Relaxed structures: Pb2CdSSe2

In Pb2CdSSe2, every Cd atom was replaced by Be, Mg, Zn or Hg. Each began in the structure of Pb2CdSSe2, and the atoms and the lattice relaxed within its symmetry.

Pb2BeSSe2 (I4mm), unstable to distortion according to a learned potential, relaxed in PBEsol (VASP):
{"group": "I4mm", "cell": {"a": 4.091, "c": 16.921}, "sites": [["Be", "2a", 0, 0, 0.6608], ["Pb", "2a", 0, 0, 0.007], ["Pb", "2a", 0, 0, 0.3333], ["S", "2a", 0, 0, 0.5383], ["Se", "2a", 0, 0, 0.1676], ["Se", "2a", 0, 0, 0.793]]}

Pb2MgSSe2 (I4mm), relaxed in PBEsol (VASP):
{"group": "I4mm", "cell": {"a": 4.164, "c": 17.404}, "sites": [["Mg", "2a", 0, 0, 0.6619], ["Pb", "2a", 0, 0, 0.0033], ["Pb", "2a", 0, 0, 0.3346], ["S", "2a", 0, 0, 0.5158], ["Se", "2a", 0, 0, 0.1673], ["Se", "2a", 0, 0, 0.8171]]}

Pb2ZnSSe2 (I4mm), unstable to distortion according to a learned potential, relaxed in PBEsol (VASP):
{"group": "I4mm", "cell": {"a": 4.157, "c": 17.081}, "sites": [["Pb", "2a", 0, 0, 0.005], ["Pb", "2a", 0, 0, 0.3338], ["S", "2a", 0, 0, 0.5241], ["Se", "2a", 0, 0, 0.1676], ["Se", "2a", 0, 0, 0.8077], ["Zn", "2a", 0, 0, 0.6618]]}

Pb2HgSSe2 (I4mm), unstable to distortion according to a learned potential, relaxed in PBEsol (VASP):
{"group": "I4mm", "cell": {"a": 4.192, "c": 17.565}, "sites": [["Hg", "2a", 0, 0, 0.6623], ["Pb", "2a", 0, 0, 0.0026], ["Pb", "2a", 0, 0, 0.3351], ["S", "2a", 0, 0, 0.5071], ["Se", "2a", 0, 0, 0.1677], ["Se", "2a", 0, 0, 0.8252]]}

Pb2MgSSe2 (I4mm), held on the lattice of Pb2CdSSe2, relaxed in r2SCAN (VASP):
{"group": "I4mm", "cell": {"a": 4.247, "c": 17.697}, "sites": [["Mg", "2a", 0, 0, 0.6622], ["Pb", "2a", 0, 0, 0.0059], ["Pb", "2a", 0, 0, 0.3313], ["S", "2a", 0, 0, 0.5194], ["Se", "2a", 0, 0, 0.1669], ["Se", "2a", 0, 0, 0.8143]]}

Pb2MgSSe2 (I4mm), held on the lattice of Pb2CdSSe2, relaxed in PBEsol (VASP):
{"group": "I4mm", "cell": {"a": 4.192, "c": 17.49}, "sites": [["Mg", "2a", 0, 0, 0.6619], ["Pb", "2a", 0, 0, 0.0039], ["Pb", "2a", 0, 0, 0.3338], ["S", "2a", 0, 0, 0.5162], ["Se", "2a", 0, 0, 0.1672], ["Se", "2a", 0, 0, 0.817]]}
